Crystal record: Zr4C2PSe (P-6m2)

Zr4C2PSe was built from Ti4C2PSe (P-6m2) by replacing Ti by Zr.

How was it computed?
The geometry is from r2SCAN (our DFT code, 500 eV cutoff) under symmetry constraints. Values from the hybrid HSE06 (our DFT code), PBEsol (our DFT code) and the machine-learned potential MACE-MPA-0 follow a separate relaxation.

Computing times, on virtual CPUs of a shared AMD EPYC server
Method | k-points | One run
r2SCAN (our DFT code) | 14×14×3 | 64 s on 1 CPU
PBEsol (our DFT code) | 14×14×3 | 35 s on 1 CPU
r2SCAN+rVV10 (VASP) | 14×14×3 | not given
r2SCAN+SOC (VASP) | 14×14×3 | not given
HSE06 (our DFT code) | 11×11×3 | 49 s on 6 CPUs
RPA@PBEsol (VASP) | n/a | not given
MACE-MPA-0 | n/a | under 1 s on 1 CPU
One run is the wall time to compute the 8-atom cell from scratch, at fixed geometry with those k-points, plus any analysis of its bands, orbitals and charges, which differs between methods. The RPA's time for a cell covers about twenty starts of its program, on the primitive cell and several k-meshes, which count as one run.

The formation energy's elemental references include diamond-cubic C and orthorhombic P. HSE06 tends to make a metal's bands too wide and its moments too large, so a GGA is often nearer to measurement. The density of states is a broadened average over interpolated bands, and can be 20% or more from the value at the Fermi level itself.

What does the calculation predict?
Property | r2SCAN | HSE06 | PBEsol | MACE-MPA-0
Formation energy (eV/atom) | −1.348 | −1.332 | −1.253 | −1.168
Volume per atom (Å³) | 16.16 | 15.91 | 15.67 | 16.11
Bulk modulus (GPa) | 169 | 175 | 175 | 159
Density of states at E_F (states/eV per atom) | 0.36 | 0.31 | 0.38 | n/a
Shear modulus (GPa) | 119 | 126 | 120 | 97
Debye temperature from elasticity (K) | 561 | 575 | 560 | 509
Highest phonon at Γ (cm⁻¹) | n/a | 535 | 536 | 435

It has no band gap in r2SCAN, and the states at the Fermi level are mainly Zr d. It has none in HSE06 either.

What is known of its stability?
At 0 K, PBEsol finds no imaginary vibration at the zone centre. The RPA's numerical error is about 5 meV per atom in a crystal with a clear gap and 15 in one without (40 in a magnetic metal), or at times three times that, so it doesn't resolve smaller differences. In RPA@PBEsol (VASP), at the r2SCAN geometry and so with some strain energy, this crystal's formation energy from the elements is −1.307 eV/atom.

Where are the atoms?
data_Zr4C2PSe
_symmetry_space_group_name_H-M 'P-6m2'
_symmetry_Int_Tables_number 187
_cell_length_a 3.469
_cell_length_b 3.469
_cell_length_c 12.405
_cell_angle_alpha 90
_cell_angle_beta 90
_cell_angle_gamma 120
loop_
_atom_site_label
_atom_site_fract_x
_atom_site_fract_y
_atom_site_fract_z
C1 0.3333 0.6667 0.2463
P1 0.6667 0.3333 0
Zr1 0.6667 0.3333 0.3431
Zr2 0 0 0.1429
Se1 0 0 0.5